Relaxed structures: Ba5Co5O14

In Ba5Co5O14, one Ba atom in 5 (6-fold site) was replaced by La or Hf. All runs used one cell of 24 atoms, in which the atoms and the lattice relaxed.

Ba5Co5O14 (P-3m1), spin-polarized, relaxed in r2SCAN+rVV10:
{"group": "P-3m1", "cell": {"a": 5.614, "c": 11.824}, "sites": [["Ba", "1a", 0, 0, 0], ["Ba", "2d", "1/3", "2/3", 0.2278], ["Ba", "2d", "1/3", "2/3", 0.5814], ["Co", "1b", 0, 0, 0.5], ["Co", "2c", 0, 0, 0.2915], ["Co", "2d", "1/3", "2/3", 0.8608], ["O", "2d", "1/3", "2/3", 0.0074], ["O", "6i", 0.1461, 0.2922, 0.397], ["O", "6i", 0.161, 0.3221, 0.8022]]}

La substituting for Ba (6-fold site) in Ba5Co5O14 (P-3m1), 1 in 5, spin-polarized, relaxed in r2SCAN:
{"group": "C2", "cell": {"a": 9.795, "b": 5.64, "c": 11.575, "beta": 90.42}, "sites": [["Ba", "4c", 0.1647, 0.4996, 0.9187], ["Ba", "4c", 0.1717, 0.5125, 0.2758], ["Co", "2a", 0, 0.9994, 0], ["Co", "4c", 0.0048, 0.0086, 0.2147], ["Co", "4c", 0.1633, 0.5096, 0.629], ["La", "2b", 0, 0.0667, 0.5], ["O", "4c", 0.0701, 0.2621, 0.6997], ["O", "4c", 0.0738, 0.7811, 0.1076], ["O", "4c", 0.0743, 0.7847, 0.6693], ["O", "4c", 0.0766, 0.2201, 0.1037], ["O", "4c", 0.1416, 0.9983, 0.8933], ["O", "4c", 0.1617, 0.0138, 0.3117], ["O", "4c", 0.1651, 0.3802, 0.4898]]}

La substituting for Ba (6-fold site) in Ba5Co5O14 (P-3m1), 1 in 5, spin-polarized, relaxed in PBEsol:
{"group": "C2", "cell": {"a": 9.715, "b": 5.58, "c": 11.505, "beta": 90.42}, "sites": [["Ba", "4c", 0.1656, 0.4989, 0.9197], ["Ba", "4c", 0.1716, 0.512, 0.2762], ["Co", "2a", 0, 0.9979, 0], ["Co", "4c", 0.0035, 0.0077, 0.2155], ["Co", "4c", 0.1635, 0.5095, 0.6303], ["La", "2b", 0, 0.0694, 0.5], ["O", "4c", 0.0699, 0.2607, 0.699], ["O", "4c", 0.0735, 0.7783, 0.1074], ["O", "4c", 0.0738, 0.7879, 0.6701], ["O", "4c", 0.0762, 0.2197, 0.1035], ["O", "4c", 0.1451, 0.998, 0.8931], ["O", "4c", 0.1609, 0.0157, 0.3121], ["O", "4c", 0.164, 0.3817, 0.4889]]}

La substituting for Ba (6-fold site) in Ba5Co5O14 (P-3m1), 1 in 5, spin-polarized, relaxed in r2SCAN+rVV10:
{"group": "C2", "cell": {"a": 9.741, "b": 5.616, "c": 11.535, "beta": 90.33}, "sites": [["Ba", "4c", 0.1648, 0.5002, 0.9181], ["Ba", "4c", 0.172, 0.5134, 0.276], ["Co", "2a", 0, 0.0001, 0], ["Co", "4c", 0.005, 0.0088, 0.2147], ["Co", "4c", 0.1633, 0.51, 0.6281], ["La", "2b", 0, 0.064, 0.5], ["O", "4c", 0.0701, 0.2623, 0.6992], ["O", "4c", 0.0731, 0.7847, 0.6689], ["O", "4c", 0.0741, 0.7809, 0.1075], ["O", "4c", 0.0768, 0.2215, 0.1038], ["O", "4c", 0.1423, 0.9986, 0.8933], ["O", "4c", 0.1622, 0.0148, 0.3108], ["O", "4c", 0.1681, 0.3765, 0.4892]]}

Hf substituting for Ba (6-fold site) in Ba5Co5O14 (P-3m1), 1 in 5, spin-polarized, relaxed in r2SCAN:
{"group": "C2", "cell": {"a": 9.838, "b": 5.556, "c": 11.119, "beta": 91.42}, "sites": [["Ba", "4c", 0.1597, 0.4979, 0.4148], ["Ba", "4c", 0.1892, 0.4765, 0.7928], ["Co", "2b", 0, 0.9997, 0.5], ["Co", "4c", 0.0227, 0.9839, 0.7238], ["Co", "4c", 0.164, 0.4653, 0.1034], ["Hf", "2a", 0, 0.9101, 0], ["O", "4c", 0.0344, 0.7276, 0.1709], ["O", "4c", 0.0431, 0.196, 0.1277], ["O", "4c", 0.0771, 0.22, 0.6081], ["O", "4c", 0.0808, 0.7796, 0.6037], ["O", "4c", 0.1357, 0.9954, 0.3794], ["O", "4c", 0.1884, 0.7475, 0.9953], ["O", "4c", 0.1994, 0.991, 0.7906]]}

Hf substituting for Ba (6-fold site) in Ba5Co5O14 (P-3m1), 1 in 5, spin-polarized, relaxed in PBEsol:
{"group": "C2", "cell": {"a": 9.713, "b": 5.518, "c": 11.042, "beta": 91.06}, "sites": [["Ba", "4c", 0.1584, 0.4982, 0.4135], ["Ba", "4c", 0.1909, 0.4754, 0.7948], ["Co", "2b", 0, 0.0007, 0.5], ["Co", "4c", 0.0259, 0.9849, 0.7241], ["Co", "4c", 0.1615, 0.4683, 0.1025], ["Hf", "2a", 0, 0.9118, 0], ["O", "4c", 0.0354, 0.7277, 0.1727], ["O", "4c", 0.0417, 0.1933, 0.1301], ["O", "4c", 0.0811, 0.2231, 0.6081], ["O", "4c", 0.0841, 0.778, 0.603], ["O", "4c", 0.1339, 0.9974, 0.3777], ["O", "4c", 0.1897, 0.7474, 0.9958], ["O", "4c", 0.1972, 0.9855, 0.7929]]}

Hf substituting for Ba (6-fold site) in Ba5Co5O14 (P-3m1), 1 in 5, spin-polarized, relaxed in r2SCAN+rVV10:
{"group": "C2", "cell": {"a": 9.79, "b": 5.534, "c": 11.072, "beta": 91.47}, "sites": [["Ba", "4c", 0.1597, 0.4979, 0.4146], ["Ba", "4c", 0.1893, 0.4765, 0.7924], ["Co", "2b", 0, 0.9994, 0.5], ["Co", "4c", 0.0223, 0.9841, 0.7242], ["Co", "4c", 0.1639, 0.465, 0.1025], ["Hf", "2a", 0, 0.9106, 0], ["O", "4c", 0.0349, 0.7266, 0.1708], ["O", "4c", 0.0427, 0.196, 0.1282], ["O", "4c", 0.0773, 0.2205, 0.6083], ["O", "4c", 0.0811, 0.7784, 0.604], ["O", "4c", 0.1365, 0.9951, 0.38], ["O", "4c", 0.1898, 0.7491, 0.9954], ["O", "4c", 0.1992, 0.9913, 0.7907]]}
